Relaxed structures: TiSO5

Shear strain was applied to TiSO5 between [100] and [001]. The strain is the decrease of the right angle between them, in hundredths of a radian. Only the atoms relaxed in the strained cells.

TiSO5 (Pnma), relaxed in PBE:
{"group": "Pnma", "cell": {"a": 11.209, "b": 5.31, "c": 6.656}, "sites": [["O", "4a", 0, 0, 0], ["O", "4c", 0.0905, 0.75, 0.3267], ["O", "4c", 0.2147, 0.25, 0.9761], ["O", "8d", 0.1269, 0.5189, 0.6357], ["S", "4c", 0.155, 0.75, 0.5232], ["Ti", "4c", 0.0561, 0.25, 0.8446]]}

TiSO5 (Pnma), +1.5% shear strain between [100] and [001], relaxed in PBE:
{"group": "P2_1/m", "cell": {"a": 6.657, "b": 5.31, "c": 11.209, "beta": 90.86}, "sites": [["O", "2a", 0, 0, 0], ["O", "2d", 0.5, 0, 0.5], ["O", "2e", 0.0349, 0.25, 0.2153], ["O", "2e", 0.1632, 0.25, 0.4161], ["O", "2e", 0.3188, 0.25, 0.9042], ["O", "2e", 0.4849, 0.25, 0.7148], ["O", "4f", 0.1419, 0.5191, 0.6338], ["O", "4f", 0.3698, 0.5188, 0.121], ["S", "2e", 0.0268, 0.75, 0.6571], ["S", "2e", 0.4801, 0.75, 0.1531], ["Ti", "2e", 0.1574, 0.25, 0.0551], ["Ti", "2e", 0.3464, 0.25, 0.5572]]}

TiSO5 (Pnma), +3% shear strain between [100] and [001], relaxed in PBE:
{"group": "P2_1/m", "cell": {"a": 6.657, "b": 5.31, "c": 11.21, "beta": 91.72}, "sites": [["O", "2a", 0, 0, 0], ["O", "2d", 0.5, 0, 0.5], ["O", "2e", 0.0428, 0.25, 0.2163], ["O", "2e", 0.1553, 0.25, 0.4211], ["O", "2e", 0.3142, 0.25, 0.9013], ["O", "2e", 0.4892, 0.25, 0.7154], ["O", "4f", 0.1463, 0.5193, 0.6392], ["O", "4f", 0.3736, 0.5187, 0.1172], ["S", "2e", 0.0297, 0.75, 0.6587], ["S", "2e", 0.4828, 0.75, 0.1517], ["Ti", "2e", 0.1589, 0.25, 0.0549], ["Ti", "2e", 0.3477, 0.25, 0.5578]]}

TiSO5 (Pnma), +4.5% shear strain between [100] and [001], relaxed in PBE:
{"group": "P2_1/m", "cell": {"a": 6.658, "b": 5.31, "c": 11.211, "beta": 92.58}, "sites": [["O", "2a", 0, 0, 0], ["O", "2d", 0.5, 0, 0.5], ["O", "2e", 0.0469, 0.25, 0.217], ["O", "2e", 0.1505, 0.25, 0.4241], ["O", "2e", 0.3113, 0.25, 0.8995], ["O", "2e", 0.491, 0.25, 0.7161], ["O", "4f", 0.149, 0.5194, 0.6428], ["O", "4f", 0.3761, 0.5185, 0.1148], ["S", "2e", 0.0319, 0.75, 0.66], ["S", "2e", 0.4851, 0.75, 0.1506], ["Ti", "2e", 0.16, 0.25, 0.0551], ["Ti", "2e", 0.3488, 0.25, 0.5579]]}
